Nb3IrPd2 (P4/mmm)

Nb3IrPd2 was derived from Nb3IrPt2 (P4/mmm) by replacing Pt by Pd.

How was it computed?
Our DFT code relaxed the cell in r2SCAN, with our DFT code's soft PAW datasets, plane waves to 500 eV, Gaussian smearing of 0.1 eV. A copy was also relaxed with the hybrid HSE06 (our DFT code), PBEsol (our DFT code) and the machine-learned potential PET-OMat-S.

Computing times, on virtual CPUs of a shared AMD EPYC server
Method | k-points | One run
r2SCAN (our DFT code) | 14×14×3 | 48 s on 1 CPU
r2SCAN (VASP) | 14×14×3 | not given
PBEsol (our DFT code) | 14×14×3 | 33 s on 1 CPU
MS0 (VASP) | 14×14×3 | not given
r2SCAN (our DFT code, second run) | 14×14×3 | 74 s on 1 CPU
HSE06 (our DFT code) | 11×11×3 | 30 s on 4 CPUs
PET-OMat-S | n/a | under 1 s on 1 CPU
One run is the wall time to compute the 6-atom cell from scratch, at fixed geometry with those k-points, plus any analysis of its bands, orbitals and charges, which differs between methods.

HSE06 tends to make a metal's bands too wide and its moments too large, so a GGA is often nearer to measurement. The density of states is a broadened average over interpolated bands, and can be 20% or more from the value at the Fermi level itself.

Where are the atoms?
The crystal is tetragonal (P4/mmm). Its primitive cell in extended XYZ format, in Å:
6
Lattice="2.8188 0 0 0 2.8188 0 0 0 12.1041" pbc="T T T"
Nb 0 0 0
Nb 0 0 4.121
Nb 0 0 7.983
Ir 1.409 1.409 6.052
Pd 1.409 1.409 2.031
Pd 1.409 1.409 10.073

What does the calculation predict?
Formation energy (eV/atom): r2SCAN gives −0.418, HSE06 gives −0.485, PBEsol gives −0.418, PET-OMat-S gives −0.379
Volume per atom (Å³): r2SCAN gives 16.03, HSE06 gives 15.88, PBEsol gives 15.70, PET-OMat-S gives 16.41
Bulk modulus (GPa): HSE06 gives 226, PBEsol gives 231, PET-OMat-S gives 196
Density of states at E_F (states/eV per atom): r2SCAN gives 0.74, HSE06 gives 0.59, PBEsol gives 0.76
Shear modulus (GPa): PBEsol gives 92, PET-OMat-S gives 86
Debye temperature from elasticity (K): PBEsol gives 368, PET-OMat-S gives 358
Highest phonon at Γ (cm⁻¹): r2SCAN gives 226, PBEsol gives 228, PET-OMat-S gives 224

It has no band gap in r2SCAN. It has none in HSE06 either.

What is known of its stability?
At 0 K, r2SCAN finds no imaginary vibration at the zone centre.